Tetragonal K2CaMgAs2 from first principles

The starting structure is a calculated one from the Open Quantum Materials Database.

How was it computed?
We optimised the atoms and lattice with plane-wave r2SCAN in VASP, keeping the symmetry. We then ran the hybrid HSE06 (VASP) on the result.

Computing times, on virtual CPUs of a shared Intel Xeon server
Method | k-points | One run
r2SCAN (VASP) | 6×6×3 | 2 min on 1 CPU
LAK (VASP) | 6×6×3 | 3.5 min on 1 CPU
TPSSh (VASP) | 3×3×2 | 1.9 min on 1 CPU
HSE06 (VASP) | 3×3×2 | 1.9 min on 1 CPU
One run is the wall time to compute the 6-atom cell from scratch, at fixed geometry with those k-points, plus any analysis of its bands, orbitals and charges, which differs between methods.

For the thermal conductivity, force constants were fitted to randomly displaced supercells, with k-meshes of their own, for the phonons' Boltzmann equation with three-phonon, four-phonon and isotope scattering. The crystal is perfect, ordered and at its 0 K volume, and conduction and scattering by electrons are left out. With r2SCAN or PBEsol, half of about 90 measured crystals came within a fifth and nine in ten within a factor of 2, not counting the softest and most anharmonic, for which no value is given. Heat that tunnels between modes is added, by Wigner's formula. Where no program gave Born charges under r2SCAN, PBEsol's were used, which in eleven tests changed a value by up to 4%. Where vibrations are sensitive to thermal motion, as here, PBEsol has typically come out a sixth too low. A random alloy can conduct several times less than an ordered one, and tens of times less if its masses differ widely. A learned potential lacks long-range dipole forces, and is typically 10 to 25% from DFT.

Where are the atoms?
The crystal is tetragonal (P-4m2). Its primitive cell in fractional coordinates:
a, b, c = 4.804, 4.804, 7.763 Å; α, β, γ = 90°, 90°, 90°
Mg 0.5 0.5 0
K 0 0.5 0.3654
K 0.5 0 0.6346
Ca 0 0 0
As 0 0.5 0.8034
As 0.5 0 0.1966

What does the calculation predict?
Method | Band gap (eV) | Formation energy (eV/atom) | Volume per atom (Å³) | Mean lattice thermal conductivity at 300 K (W/(m K))
r2SCAN | 1.70 | −0.929 | 29.87 | 1.72
HSE06 | 1.88 | n/a | n/a | n/a

In r2SCAN the gap is indirect; the valence edge is mainly As p. rVV10 in the program Quantum ESPRESSO disagrees on the band gap, giving 1.08 eV. N12 typically makes a semiconductor's gap 0.9 eV too narrow. N12 in the program VASP disagrees on the band gap, giving 1.12 eV.

What is known of its stability?
At 0 K, r2SCAN finds no imaginary vibration at the zone centre.